Relaxed structures: H2MnO2

In H2MnO2, one Mn atom in 6 was replaced by Co, Cu or Bi. All runs used one cell of 30 atoms, in which the atoms and the lattice relaxed.

Co substituting for Mn in H2MnO2 (C2/m), 1 in 6, spin-polarized, relaxed in rev-vdW-DF2 (VASP):
{"group": "C2/m", "cell": {"a": 10.822, "b": 9.861, "c": 5.68, "beta": 121.63}, "sites": [["Co", "2a", 0, 0, 0], ["H", "4i", 0.2169, 0, 0.9021], ["H", "4i", 0.2228, 0.5, 0.3831], ["H", "8j", 0.2222, 0.1608, 0.3922], ["H", "8j", 0.224, 0.3305, 0.882], ["Mn", "2d", 0, 0.5, 0.5], ["Mn", "4g", 0, 0.3301, 0], ["Mn", "4h", 0, 0.1661, 0.5], ["O", "4i", 0.1105, 0, 0.7891], ["O", "4i", 0.1165, 0.5, 0.2804], ["O", "8j", 0.116, 0.1637, 0.2817], ["O", "8j", 0.1177, 0.3322, 0.7809]]}

Cu substituting for Mn in H2MnO2 (C2/m), 1 in 6, spin-polarized, relaxed in rev-vdW-DF2 (VASP):
{"group": "P-1", "cell": {"a": 5.674, "b": 7.258, "c": 7.34, "alpha": 78.33, "beta": 68.65, "gamma": 67.51}, "sites": [["Cu", "1d", 0.5, 0, 0], ["H", "2i", 0.1436, 0.9429, 0.3981], ["H", "2i", 0.1641, 0.722, 0.2775], ["H", "2i", 0.1736, 0.2192, 0.7838], ["H", "2i", 0.1755, 0.4477, 0.8934], ["H", "2i", 0.4894, 0.6237, 0.0508], ["H", "2i", 0.4916, 0.8913, 0.4397], ["Mn", "1h", 0.5, 0.5, 0.5], ["Mn", "2i", 0.1632, 0.8378, 0.8298], ["Mn", "2i", 0.1683, 0.3263, 0.3355], ["O", "2i", 0.1352, 0.0551, 0.298], ["O", "2i", 0.1654, 0.6139, 0.382], ["O", "2i", 0.1723, 0.5533, 0.7864], ["O", "2i", 0.1741, 0.1094, 0.8868], ["O", "2i", 0.4886, 0.7296, 0.9438], ["O", "2i", 0.4992, 0.2155, 0.4546]]}

Bi substituting for Mn in H2MnO2 (C2/m), 1 in 6, spin-polarized, relaxed in rev-vdW-DF2 (VASP):
{"group": "C2/m", "cell": {"a": 10.909, "b": 10.349, "c": 5.973, "beta": 122.76}, "sites": [["Bi", "2a", 0, 0, 0], ["H", "4i", 0.2178, 0, 0.8829], ["H", "4i", 0.2198, 0.5, 0.3674], ["H", "8j", 0.2149, 0.173, 0.3904], ["H", "8j", 0.2219, 0.3369, 0.8843], ["Mn", "2d", 0, 0.5, 0.5], ["Mn", "4g", 0, 0.3451, 0], ["Mn", "4h", 0, 0.1795, 0.5], ["O", "4i", 0.1137, 0.5, 0.2856], ["O", "4i", 0.1169, 0, 0.7281], ["O", "8j", 0.1099, 0.191, 0.2933], ["O", "8j", 0.1151, 0.3382, 0.7843]]}
